KTiPI (R3m)

KTiPI was built from KTiPBr (R3m; itself made from KCrS2 by substitution) by replacing Br by I.

Method
VASP relaxed the cell in PBEsol, with PBE PAW potentials (P, K_sv, Ti_sv, I), a 450 eV cutoff, Gaussian smearing of 0.1 eV. That geometry also served for r2SCAN (GPAW). A copy was also relaxed with the machine-learned potential MACE-MPA-0.

Computing times, on virtual CPUs of a shared server
Method | k-points | One run
PBEsol (VASP) | 11×11×11 | not given
r2SCAN (GPAW) | 11×11×11 | 29 min on 8 CPUs
MACE-MPA-0 | n/a | under 1 s on 1 CPU
One run is the wall time to compute the 4-atom cell from scratch, at fixed geometry with those k-points, plus any analysis of its bands, orbitals and charges, which differs between methods.

The density of states is a broadened average over interpolated bands, and can be 20% or more from the value at the Fermi level itself. The formation energy's elemental references include the I2 molecule and orthorhombic P. The Fermi velocity is from interpolated bands, which at times puts it 10 to 20% too low. Bulk KTiPI was computed with parallel spins. At its relaxed geometry under PBEsol, one antiparallel start ends about 85 meV per magnetic atom higher, and no other order was tried.

Properties
Property | PBEsol | MACE-MPA-0 | r2SCAN
Formation energy (eV/atom) | −0.801 | −0.817 | n/a
Spin moment per atom (μB) | 0.25 | n/a | 0.25
Volume per atom (Å³) | 25.91 | 27.51 | n/a
Bulk modulus (GPa) | n/a | 36 | n/a
Density of states at E_F (states/eV per atom) | 0.56 | n/a | 0.38
Mean Fermi velocity (10⁵ m/s) | 1.1 | n/a | 1.3

It has no band gap in PBEsol, and the states at the Fermi level are mainly Ti d.

Stability
At 0 K, MACE-MPA-0 finds no imaginary vibration in a supercell of 16 atoms.

Structure
data_KTiPI
_symmetry_space_group_name_H-M 'R3m'
_symmetry_Int_Tables_number 160
_cell_length_a 3.893
_cell_length_b 3.893
_cell_length_c 23.691
_cell_angle_alpha 90
_cell_angle_beta 90
_cell_angle_gamma 120
loop_
_atom_site_label
_atom_site_fract_x
_atom_site_fract_y
_atom_site_fract_z
P1 0 0 0.2728
K1 0 0 0.5138
Ti1 0 0 0.9809
I1 0 0 0.7324